Computed properties of Ru2CoAl3 (P4/mmm)

This crystal was modelled from Ir2CoAl3 (P4/mmm) by replacing Ir by Ru.

How was it computed?
Structure relaxed by r2SCAN in the program VASP. Also run on that structure: the hybrid HSE06 (VASP). Relaxed separately: PBEsol (VASP) and the machine-learned potential MACE-MPA-0.

Computing times, on virtual CPUs of a shared Intel Xeon server
Method | k-points | One run
r2SCAN (VASP) | 12×12×4 | not given
PBEsol (VASP) | 12×12×4 | not given
LAK (VASP) | 12×12×4 | not given
r2SCAN-L (VASP) | 12×12×4 | not given
HSE06 (VASP) | 10×10×4 | not given
RPA@PBEsol (VASP) | n/a | not given
MACE-MPA-0 | n/a | under 1 s on 1 CPU
PBEsol+DMFT (w2dynamics) | 18×18×6 | 10 min on 8 CPUs
One run is the wall time to compute the 6-atom cell from scratch, at fixed geometry with those k-points, plus any analysis of its bands, orbitals and charges, which differs between methods. HSE06 (VASP) takes its exact exchange from every second k-point along each axis. The RPA's time for a cell covers about twenty starts of its program, on the primitive cell and several k-meshes, which count as one run. DMFT's k-points and times are for primitive cells, which can have fewer atoms, and one run covers its bands and all the iterations of its loop.

The properties listed below are for a state with no moment on Co. HSE06 tends to make a metal's bands too wide and its moments too large, so a GGA is often nearer to measurement. The density of states is a broadened average over interpolated bands, and can be 20% or more from the value at the Fermi level itself.

Where are the atoms?
{"space_group": "P4/mmm (No. 123)", "abc_angstrom": [2.94, 2.94, 8.792], "angles": [90, 90, 90], "sites": [["Al", "1d", 0.5, 0.5, 0.5], ["Al", "2h", 0.5, 0.5, 0.1598], ["Co", "1a", 0, 0, 0], ["Ru", "2g", 0, 0, 0.3268]]}

What does the calculation predict?
Formation energy (eV/atom): r2SCAN gives −0.664, PBEsol gives −0.624, MACE-MPA-0 gives −0.643
Volume per atom (Å³): r2SCAN gives 12.67, PBEsol gives 12.61, MACE-MPA-0 gives 12.98
Bulk modulus (GPa): r2SCAN gives 211, PBEsol gives 209, MACE-MPA-0 gives 188
Density of states at E_F (states/eV per atom): r2SCAN gives 0.62, HSE06 gives 0.29, PBEsol gives 0.68
Shear modulus (GPa): r2SCAN gives 122, PBEsol gives 114, MACE-MPA-0 gives 117
Debye temperature from elasticity (K): r2SCAN gives 574, PBEsol gives 554, MACE-MPA-0 gives 564
Highest phonon at Γ (cm⁻¹): PBEsol gives 386, MACE-MPA-0 gives 328

It has no band gap in r2SCAN, and the states at the Fermi level are mainly Ru d and Co d. It has none in HSE06 either. Dynamical mean-field theory (PBEsol+DMFT in w2dynamics; U = 7.3 eV and J = 0.88 eV on Co d; U = 4.7 eV and J = 0.62 eV on Ru d) describes the paramagnet at 600 K. Such results depend on U and J. The paramagnet is a Fermi liquid. It has a mass enhancement of 1.3 and no large unscreened d moment.

What is known of its stability?
At 0 K, PBEsol finds no imaginary vibration at the zone centre. The RPA's numerical error is about 5 meV per atom in a crystal with a clear gap and 15 in one without (40 in a magnetic metal), or at times three times that, so it doesn't resolve smaller differences. Its formation energies count from magnetic elements whose own energies can be 0.1 to 0.2 eV per atom off. In RPA@PBEsol (VASP), at the r2SCAN geometry and so with some strain energy, this crystal's formation energy from the elements is −0.587 eV/atom.